Trigonal Ti8V2C3N3 from first principles

This crystal was built from Ti8Al2C3N3 (P3m1; itself made from Ti4AlN3 by substitution) by replacing Al by V.

How was it computed?
Structure relaxed by PBE in the program Quantum ESPRESSO. Relaxed separately: the machine-learned potential PET-OMAD-S.

Computing times, on virtual CPUs of a shared server
Method | k-points | One run
PBE (Quantum ESPRESSO) | 12×12×1 | 2.4 min on 8 CPUs
PET-OMAD-S | n/a | under 1 s on 1 CPU
One run is the wall time to compute the 16-atom cell from scratch, at fixed geometry with those k-points, plus any analysis of its bands, orbitals and charges, which differs between methods.

The density of states is a broadened average over interpolated bands, and can be 20% or more from the value at the Fermi level itself. The formation energy's elemental references include diamond-cubic C.

What does the calculation predict?
Formation energy (eV/atom): PBE gives −0.972, PET-OMAD-S gives −1.064
Volume per atom (Å³): PBE gives 11.52, PET-OMAD-S gives 11.18
Bulk modulus (GPa): PET-OMAD-S gives 190
Density of states within 0.4 eV of E_F (states/eV per atom): PBE gives 0.65

It has no band gap in PBE, and the states at the Fermi level are mainly Ti d and V d.

What is known of its stability?
At 0 K, PET-OMAD-S finds it unstable, with imaginary vibration in a supercell of 64 atoms (down to 73i cm⁻¹).

Where are the atoms?
The crystal is trigonal (P3m1). Its primitive cell in POSCAR format:
Ti8V2C3N3
1.0
2.9892 0 0
-1.4946 2.5888 0
0 0 23.8221
C N V Ti
3 3 2 8
Direct
0.6667 0.3333 0.6055
0 0 0.394
0.6667 0.3333 0.8954
0 0 0.1048
0.3333 0.6667 0.4997
0.3333 0.6667 0.002
0 0 0.7503
0.6667 0.3333 0.2492
0.6667 0.3333 0.4466
0 0 0.5528
0.3333 0.6667 0.6559
0.3333 0.6667 0.1545
0.3333 0.6667 0.8452
0 0 0.9475
0.3333 0.6667 0.3432
0.6667 0.3333 0.0533